Cd5HgS2Se4 (P3)

The starting structure is that of CdSe (P6_3mc), with 1/6 of the Cd replaced by Hg and 1/3 of the Se replaced by S in one ordered arrangement.

Our DFT code relaxed the cell in r2SCAN, with our DFT code's soft PAW datasets, plane waves to 500 eV, Gaussian smearing of 0.02 eV. A copy was also relaxed with PBEsol (our DFT code) and the machine-learned potential SevenNet-0.

Computing times, on virtual CPUs of a shared AMD EPYC server
Method | k-points | One run
r2SCAN (our DFT code) | 4×4×4 | 68 s on 1 CPU
r2SCAN (VASP) | 4×4×4 | not given
PBEsol (our DFT code) | 4×4×4 | 42 s on 1 CPU
MN15-L (VASP) | 4×4×4 | not given
r2SCAN+rVV10 (our DFT code) | 4×4×4 | 43 s on 2 CPUs
RS-DDH (VASP) | 2×2×2 | not given
HSE06 (our DFT code) | 2×2×2 | 62 s on 1 CPU
SevenNet-0 | n/a | under 1 s on 1 CPU
One run is the wall time to compute the 12-atom cell from scratch, at fixed geometry with those k-points, plus any analysis of its bands, orbitals and charges, which differs between methods. One run of RS-DDH (VASP) leaves out the run for its permittivity. Semilocal runs correct the energies, forces and stresses of HSE06 (our DFT code) for a coarse k-mesh, and a single run's time leaves them out.

The formation energy's elemental references include the S8 molecule.

Method | Formation energy (eV/atom) | Bulk modulus (GPa) | Shear modulus (GPa)
r2SCAN | −0.689 | n/a | n/a
PBEsol | −0.523 | 54 | 15
SevenNet-0 | −0.554 | 46 | 13

At 0 K, PBEsol finds no imaginary vibration at the zone centre.

data_Cd5HgS2Se4
_symmetry_space_group_name_H-M 'P3'
_symmetry_Int_Tables_number 143
_cell_length_a 7.418
_cell_length_b 7.418
_cell_length_c 6.992
_cell_angle_alpha 90
_cell_angle_beta 90
_cell_angle_gamma 120
loop_
_atom_site_label
_atom_site_fract_x
_atom_site_fract_y
_atom_site_fract_z
S1 0.3333 0.6667 0.8808
S2 0 0 0.8775
Se1 0.0012 0.331 0.3732
Se2 0.6667 0.3333 0.8769
Cd1 0.0096 0.3329 0.9923
Cd2 0.6667 0.3333 0.4974
Cd3 0 0 0.5133
Hg1 0.3333 0.6667 0.5126

Hg has 1 S at 2.57 and 3 Se at 2.66 Å.